Relaxed structures: NbMoS2Se2

One point defect at a time was put into NbMoS2Se2: Se-on-S antisite (next to 2 Mo and 1 Nb); Mo-on-Se antisite (next to 2 Mo and 1 Nb); Nb vacancy. The perfect cell has 24 atoms. Its lattice was held, and the atoms relaxed.

NbMoS2Se2 (P-1), relaxed in r2SCAN+rVV10:
{"group": "P-1", "cell": {"a": 3.332, "b": 5.756, "c": 12.957, "alpha": 100.38, "beta": 97.39, "gamma": 90.0}, "sites": [["Mo", "2i", 0.1254, 0.4687, 0.2507], ["Nb", "2i", 0.3749, 0.0412, 0.7499], ["S", "2i", 0.1849, 0.843, 0.3697], ["S", "2i", 0.433, 0.7452, 0.866], ["Se", "2i", 0.0568, 0.7379, 0.1135], ["Se", "2i", 0.3084, 0.6426, 0.6167]]}

NbMoS2Se2 (started in P-1), relaxed in rVV10 (doubtful: it relaxed to a cell whose proportions differ from the given one's by over 8%):
{"group": "C2/m", "cell": {"a": 25.715, "b": 3.375, "c": 5.824, "beta": 99.83}, "sites": [["Mo", "4i", 0.1252, 0, 0.4687], ["Nb", "4i", 0.1249, 0.5, 0.9601], ["S", "4i", 0.0663, 0.5, 0.2579], ["S", "4i", 0.1852, 0, 0.8409], ["Se", "4i", 0.0555, 0, 0.7416], ["Se", "4i", 0.1928, 0.5, 0.3548]]}

A neutral Se-on-S antisite (next to 2 Mo and 1 Nb) in NbMoS2Se2 (P-1), 24-atom cell, relaxed in r2SCAN+rVV10:
24
Lattice="-1.0469 -3.3323 5.6601 1.0469 -3.3323 -5.6601 12.8494 -1.6662 0.0033" pbc="T T T"
Se 12.141 -5.002 -4.158
Se 5.635 -4.999 -3.652
Mo 3.803 -3.363 -3.006
Mo 10.104 -4.998 -2.629
Se 8.283 -3.33 -2.008
Se 1.759 -3.332 -1.493
S 11.383 -6.665 -1.42
S 11.381 -3.331 -1.422
S 4.954 -6.669 -0.897
S 4.953 -3.328 -0.897
Nb 3.297 -5 -0.271
Nb 3.293 -1.666 -0.249
Nb 9.575 -3.335 0.248
Nb 9.579 -6.661 0.251
S 7.917 -4.999 0.906
S 7.923 -1.665 0.907
Se 1.333 -4.999 1.396
S 1.48 -1.667 1.425
Se 11.098 -4.994 1.502
Se 4.54 -4.999 2.003
Mo 2.756 -3.303 2.655
Mo 9.057 -4.998 3.027
Se 7.238 -3.334 3.655
Se 0.711 -3.333 4.167

A neutral Se-on-S antisite (next to 2 Mo and 1 Nb) in NbMoS2Se2 (P-1), 24-atom cell, relaxed in rVV10 (doubtful: it relaxed to a cell whose proportions differ from the given one's by over 8%):
24
Lattice="-1.0219 -3.3749 5.7339 1.0219 -3.3749 -5.7339 12.8576 -1.6875 0.0616" pbc="T T T"
Se 12.166 -5.068 -4.186
Se 5.655 -5.063 -3.688
Mo 3.79 -3.408 -3.024
Mo 10.103 -5.062 -2.626
Se 8.248 -3.374 -1.99
Se 1.716 -3.376 -1.481
S 11.405 -6.75 -1.411
S 11.403 -3.374 -1.413
S 4.966 -6.756 -0.894
S 4.966 -3.37 -0.895
Nb 3.298 -5.063 -0.252
Nb 3.288 -1.687 -0.226
Nb 9.591 -6.748 0.286
Nb 9.586 -3.376 0.282
S 7.915 -5.063 0.964
S 7.919 -1.686 0.964
Se 1.313 -5.062 1.445
Se 11.146 -5.057 1.548
S 1.465 -1.688 1.474
Se 4.58 -5.062 2.044
Mo 2.767 -3.342 2.711
Mo 9.081 -5.062 3.106
Se 7.229 -3.376 3.748
Se 0.694 -3.375 4.253

A neutral Mo-on-Se antisite (next to 2 Mo and 1 Nb) in NbMoS2Se2 (P-1), 24-atom cell, relaxed in r2SCAN+rVV10:
24
Lattice="-1.0469 -3.3323 5.6601 1.0469 -3.3323 -5.6601 12.8494 -1.6662 0.0033" pbc="T T T"
Se 12.09 -4.992 -4.247
Mo 5.737 -5.009 -3.433
Mo 3.871 -3.379 -2.985
Mo 10.066 -4.993 -2.716
Se 8.219 -3.358 -2.092
S 11.315 -6.663 -1.503
S 11.317 -3.323 -1.502
Se 1.811 -3.333 -1.417
S 5.013 -6.63 -0.823
S 5.013 -3.377 -0.823
Nb 3.285 -5.003 -0.171
Nb 3.352 -1.671 -0.081
Nb 9.511 -6.665 0.167
Nb 9.514 -3.321 0.168
S 7.859 -4.993 0.825
S 7.827 -1.661 0.842
Se 11.027 -4.994 1.422
S 1.513 -5.004 1.474
S 1.454 -1.671 1.491
Se 4.658 -5.003 2.015
Mo 2.822 -3.296 2.675
Mo 8.984 -4.993 2.944
Se 7.171 -3.294 3.566
Se 0.764 -3.341 4.244

A neutral Mo-on-Se antisite (next to 2 Mo and 1 Nb) in NbMoS2Se2 (P-1), 24-atom cell, relaxed in rVV10 (doubtful: it relaxed to a cell whose proportions differ from the given one's by over 8%):
24
Lattice="-1.0219 -3.3749 5.7339 1.0219 -3.3749 -5.7339 12.8576 -1.6875 0.0616" pbc="T T T"
Se 12.126 -5.058 -4.262
Mo 5.738 -5.067 -3.551
Mo 3.85 -3.429 -3.008
Mo 10.079 -5.059 -2.692
Se 8.204 -3.395 -2.058
S 11.356 -6.752 -1.478
S 11.358 -3.366 -1.477
Se 1.744 -3.382 -1.421
S 5.001 -6.717 -0.82
S 5.001 -3.414 -0.82
Nb 3.259 -5.065 -0.16
Nb 3.317 -1.69 -0.088
Nb 9.539 -6.746 0.218
Nb 9.542 -3.372 0.219
S 7.869 -5.059 0.895
S 7.836 -1.685 0.916
S 1.492 -5.066 1.526
Se 11.101 -5.061 1.477
S 1.425 -1.69 1.533
Se 4.69 -5.065 2.046
Mo 2.828 -3.326 2.726
Mo 9.032 -5.06 3.029
Se 7.181 -3.348 3.673
Se 0.723 -3.374 4.314

A neutral Nb vacancy in NbMoS2Se2 (P-1), 24-atom cell, relaxed in r2SCAN+rVV10:
23
Lattice="-1.0469 -3.3323 5.6601 1.0469 -3.3323 -5.6601 12.8494 -1.6662 0.0033" pbc="T T T"
Se 12.141 -4.992 -4.2
Se 5.74 -4.961 -3.408
Mo 3.869 -3.492 -2.973
Mo 10.11 -4.993 -2.654
Se 8.293 -3.323 -2.024
Se 1.572 -3.891 -1.713
S 11.399 -3.327 -1.451
S 11.356 -6.664 -1.44
S 4.973 -6.554 -0.889
S 4.561 -3.122 -0.756
Nb 3.347 -5.027 -0.184
Nb 9.566 -6.645 0.232
Nb 9.586 -3.339 0.215
S 7.91 -4.986 0.885
S 7.928 -1.666 0.886
S 1.768 -1.756 1.224
Se 11.116 -4.993 1.466
S 1.516 -5.049 1.588
Se 4.567 -4.995 2.131
Mo 2.75 -3.238 2.682
Mo 9.069 -4.996 2.991
Se 7.252 -3.336 3.628
Se 0.551 -2.96 4.032

A neutral Nb vacancy in NbMoS2Se2 (P-1), 24-atom cell, relaxed in rVV10 (doubtful: it relaxed to a cell whose proportions differ from the given one's by over 8%):
23
Lattice="-1.0219 -3.3749 5.7339 1.0219 -3.3749 -5.7339 12.8576 -1.6875 0.0616" pbc="T T T"
Se 12.168 -5.06 -4.21
Se 5.754 -5.02 -3.484
Mo 3.856 -3.525 -3.015
Mo 10.106 -5.059 -2.636
Se 8.253 -3.372 -1.984
Se 1.545 -3.901 -1.702
S 11.365 -6.751 -1.409
S 11.421 -3.375 -1.422
S 4.955 -6.67 -0.898
S 4.606 -3.169 -0.773
Nb 3.358 -5.079 -0.184
Nb 9.571 -6.739 0.292
Nb 9.597 -3.382 0.271
S 7.906 -5.053 0.961
S 7.92 -1.693 0.959
S 1.74 -1.769 1.252
Se 11.161 -5.062 1.53
S 1.509 -5.106 1.609
Se 4.612 -5.051 2.151
Mo 2.758 -3.276 2.708
Mo 9.088 -5.067 3.09
Se 7.238 -3.381 3.74
Se 0.55 -3.003 4.112
